Relaxed structures: Cr

In pure Cr, one Cr atom in 32 (12-fold site) was replaced by Sc or Ru. All runs used one cell of 32 atoms, in which the atoms and the lattice relaxed.

Sc substituting for Cr (12-fold site) in Cr (Pm-3n), 1 in 32, relaxed in r2SCAN (our DFT code):
{"group": "Im-3", "cell": {"a": 9.086}, "sites": [["Cr", "6b", 0, 0, 0.5], ["Cr", "8c", 0.25, 0.25, 0.25], ["Cr", "24g", 0, 0.1283, 0.26], ["Cr", "24g", 0, 0.375, 0.2502], ["Sc", "2a", 0, 0, 0]]}

Sc substituting for Cr (12-fold site) in Cr (Pm-3n), 1 in 32, relaxed in PBEsol (our DFT code):
{"group": "Im-3", "cell": {"a": 9.039}, "sites": [["Cr", "6b", 0, 0, 0.5], ["Cr", "8c", 0.25, 0.25, 0.25], ["Cr", "24g", 0, 0.1275, 0.2594], ["Cr", "24g", 0, 0.3752, 0.2504], ["Sc", "2a", 0, 0, 0]]}

Sc substituting for Cr (12-fold site) in Cr (Pm-3n), 1 in 32, relaxed in mBEEF (VASP):
{"group": "Im-3", "cell": {"a": 8.989}, "sites": [["Cr", "6b", 0, 0, 0.5], ["Cr", "8c", 0.25, 0.25, 0.25], ["Cr", "24g", 0, 0.1305, 0.2616], ["Cr", "24g", 0, 0.374, 0.2499], ["Sc", "2a", 0, 0, 0]]}

Sc substituting for Cr (12-fold site) in Cr (Pm-3n), 1 in 32, relaxed in HSE06 (our DFT code):
{"group": "Im-3", "cell": {"a": 9.039}, "sites": [["Cr", "6b", 0, 0, 0.5], ["Cr", "8c", 0.25, 0.25, 0.25], ["Cr", "24g", 0, 0.1334, 0.2614], ["Cr", "24g", 0, 0.3711, 0.25], ["Sc", "2a", 0, 0, 0]]}

Ru substituting for Cr (12-fold site) in Cr (Pm-3n), 1 in 32, relaxed in r2SCAN (our DFT code):
{"group": "Im-3", "cell": {"a": 9.04}, "sites": [["Cr", "6b", 0, 0, 0.5], ["Cr", "8c", 0.25, 0.25, 0.25], ["Cr", "24g", 0, 0.1268, 0.2532], ["Cr", "24g", 0, 0.3745, 0.2506], ["Ru", "2a", 0, 0, 0]]}

Ru substituting for Cr (12-fold site) in Cr (Pm-3n), 1 in 32, relaxed in PBEsol (our DFT code):
{"group": "Im-3", "cell": {"a": 8.998}, "sites": [["Cr", "6b", 0, 0, 0.5], ["Cr", "8c", 0.25, 0.25, 0.25], ["Cr", "24g", 0, 0.1265, 0.2532], ["Cr", "24g", 0, 0.375, 0.2505], ["Ru", "2a", 0, 0, 0]]}

Ru substituting for Cr (12-fold site) in Cr (Pm-3n), 1 in 32, relaxed in mBEEF (VASP):
{"group": "Im-3", "cell": {"a": 8.936}, "sites": [["Cr", "6b", 0, 0, 0.5], ["Cr", "8c", 0.25, 0.25, 0.25], ["Cr", "24g", 0, 0.1279, 0.2535], ["Cr", "24g", 0, 0.3738, 0.2506], ["Ru", "2a", 0, 0, 0]]}

Ru substituting for Cr (12-fold site) in Cr (Pm-3n), 1 in 32, relaxed in HSE06 (our DFT code):
{"group": "Im-3", "cell": {"a": 8.976}, "sites": [["Cr", "6b", 0, 0, 0.5], ["Cr", "8c", 0.25, 0.25, 0.25], ["Cr", "24g", 0, 0.1282, 0.2532], ["Cr", "24g", 0, 0.3726, 0.2507], ["Ru", "2a", 0, 0, 0]]}
